Monoclinic Ta4SeS11 from first principles

This crystal was derived from TaSe3 (P21/m) by replacing 91.7% of the Se by S in an ordered pattern.

Method
We optimised the atoms and lattice with plane-wave r2SCAN+D3(BJ) in VASP, keeping the symmetry. We then ran the hybrid HSE06+D3(BJ) (VASP) on the result. For comparison we relaxed it with rev-vdW-DF2 (VASP).

Computing times, on virtual CPUs of a shared Intel Xeon server
Method | k-points | One run
r2SCAN+D3(BJ) (VASP) | 4×9×3 | not given
r2SCAN+D3(BJ) (GPAW) | 4×9×3 | 17 min on 8 CPUs
rev-vdW-DF2 (VASP) | 4×9×3 | not given
OFR2 (VASP) | 4×9×3 | not given
HSE06+D3(BJ) (VASP) | 2×5×2 | not given
One run is the wall time to compute the 16-atom cell from scratch, at fixed geometry with those k-points, plus any analysis of its bands, orbitals and charges, which differs between methods.

The formation energy's elemental references include the S8 molecule. The density of states is a broadened average over interpolated bands, and can be 20% or more from the value at the Fermi level itself.

Properties
Property | r2SCAN+D3(BJ) | HSE06+D3(BJ) | rev-vdW-DF2
Band gap (eV) | 0.13 | 0.44 | 0.00
Formation energy (eV/atom) | −1.011 | n/a | −0.973
Volume per atom (Å³) | 18.87 | n/a | 18.88
Density of states within 0.4 eV of E_F (states/eV per atom) | n/a | n/a | 0.18

Stability
Its r2SCAN+D3(BJ) energy of mixing from TaSe3 and TaS3 in the P21/m structure is −11 meV/atom.

Structure
The crystal is monoclinic, Pm (No. 6), with a = 9.468 Å, b = 3.394 Å, c = 9.821 Å, β = 107.0°. Its sites are S 1b (0.118, 1/2, 0.602), 1a (0.883, 0, 0.400), 1b (0.433, 1/2, 0.085), 1a (0.570, 0, 0.907), 1b (0.584, 1/2, 0.364), 1a (0.407, 0, 0.628), 1a (0.254, 0, 0.391), 1b (0.797, 1/2, 0.130), 1a (0.207, 0, 0.871), 1b (0.929, 1/2, 0.847), 1a (0.079, 0, 0.160); Se 1b (0.734, 1/2, 0.614); Ta 1b (0.048, 1/2, 0.329), 1a (0.956, 0, 0.676), 1b (0.373, 1/2, 0.805), 1a (0.628, 0, 0.191).